Crystal record: Sc4Ge2Br3Cl (Cm)

This crystal was derived from Y2GeCl2 (P-3m1) by replacing 75% of the Cl by Br in an ordered pattern, then replacing Y by Sc.

We optimised the atoms and lattice with plane-wave r2SCAN+D3(BJ) in our DFT code, keeping the symmetry. We then ran TM (VASP) and LDA (Quantum ESPRESSO) on the result. For comparison we relaxed it with rVV10 (VASP).

Computing times, on virtual CPUs of a shared AMD EPYC server
Method | k-points | One run
r2SCAN+D3(BJ) (our DFT code) | 8×5×8 | 2.8 min on 1 CPU
r2SCAN+D3(BJ) (GPAW) | 8×5×8 | not given
rVV10 (VASP) | 8×5×8 | not given
LDA (Quantum ESPRESSO) | 8×5×8 | not given
r2SCAN (our DFT code) | 8×5×8 | 1.8 min on 1 CPU
TM (VASP) | 8×5×8 | not given
HSE06+D3(BJ) (our DFT code) | 8×5×8 | 1.7 min on 12 CPUs
One run is the wall time to compute the 10-atom cell from scratch, at fixed geometry with those k-points, plus any analysis of its bands, orbitals and charges, which differs between methods.

The formation energy's elemental references include the Br2 molecule. TM is Tao and Mo's meta-GGA, which comes from an expansion of the density matrix. The density of states is a broadened average over interpolated bands, and can be 20% or more from the value at the Fermi level itself.

The crystal is monoclinic, Cm (No. 8), with a = 20.125 Å, b = 3.832 Å, c = 6.626 Å, β = 109.2°. Its sites are Br 2a (0.3324, 0, 0.000), 2a (0.8326, 0, 0.499), 2a (0.1690, 0, 0.501); Cl 2a (0.6597, 0, 0.993); Ge 2a (0.0004, 0, 0.001), 2a (0.5014, 0, 0.501); Sc 2a (0.0814, 0, 0.751), 2a (0.5808, 0, 0.244), 2a (0.9213, 0, 0.256), 2a (0.4209, 0, 0.754).

Formation energy (eV/atom): r2SCAN+D3(BJ) gives −1.694, rVV10 gives −1.510
Volume per atom (Å³): r2SCAN+D3(BJ) gives 24.13, rVV10 gives 24.61
Density of states at E_F (states/eV per atom): r2SCAN+D3(BJ) gives 0.11, rVV10 gives 0.19, TM gives 0.18, LDA gives 0.20

It has no band gap in r2SCAN+D3(BJ), and the states at the Fermi level are mainly Sc d.